Crystal record: MnCrNi2As2 (Pm)

MnCrNi2As2 was derived from MnCoAs (Pmm2; itself made from Fe2As by substitution) by replacing Co by Ni, then making a 2 + 2 superlattice of Mn and Cr (100) planes ({100} on the underlying tetragonal axes).

The geometry is from PBEsol (VASP, 500 eV cutoff) under symmetry constraints. Values from the machine-learned potential PET-OMat-S follow a separate relaxation.

Computing times, on virtual CPUs of a shared server
Method | k-points | One run
PBEsol (VASP) | 8×5×4 | 3.5 min on 16 CPUs
PET-OMat-S | n/a | under 1 s on 1 CPU
One run is the wall time to compute the 12-atom cell from scratch, at fixed geometry with those k-points, plus any analysis of its bands, orbitals and charges, which differs between methods.

The formation energy's elemental references include antiferromagnetic fcc Mn. The spins were started parallel, and another order may lie lower.

data_MnCrNi2As2
_symmetry_space_group_name_H-M 'Pm'
_symmetry_Int_Tables_number 6
_cell_length_a 5.995
_cell_length_b 3.593
_cell_length_c 7.147
_cell_angle_alpha 90
_cell_angle_beta 91.17
_cell_angle_gamma 90
loop_
_atom_site_label
_atom_site_fract_x
_atom_site_fract_y
_atom_site_fract_z
Cr1 0.6514 0.5 0.9975
Mn1 0.6607 0.5 0.4896
Cr2 0.9999 0.5 0.748
Mn2 0.0028 0.5 0.2527
Ni1 0.3447 0 0.7575
Ni2 0.3502 0 0.254
Ni3 0.9976 0 0.002
Ni4 0.0012 0 0.4986
As1 0.731 0 0.7468
As2 0.7346 0 0.2444
As3 0.2591 0.5 0.0041
As4 0.2668 0.5 0.5048

At 0 K, PET-OMat-S finds no imaginary vibration in a supercell of 48 atoms.

Formation energy (eV/atom): PBEsol gives −0.169, PET-OMat-S gives −0.142
Spin moment per atom (μB): PBEsol gives 0.77
Volume per atom (Å³): PBEsol gives 12.83, PET-OMat-S gives 13.41
Bulk modulus (GPa): PET-OMat-S gives 111

It has no band gap in PBEsol, and the states at the Fermi level are mainly Ni d, Cr d and Mn d.